Relaxed structures: Pr

Films of Pr with (111) faces were cut to different thicknesses. Each has the bulk's composition, and bare surfaces. The in-plane lattice was held at the bulk's, and all atoms relaxed.

Pr (Fm-3m), spin-polarized, relaxed in PBEsol (VASP):
{"group": "Fm-3m", "cell": {"a": 4.494}, "sites": [["Pr", "4b", 0, 0, 0.5]]}

The (111) surface of Pr (Fm-3m), 5.2 Å film, spin-polarized, relaxed in PBEsol (VASP):
2
Lattice="3.1771 0 0 -1.5886 2.7515 0 0 0 15.6066" pbc="T T F"
Pr 1.589 0.917 6.492
Pr 0 0 9.114
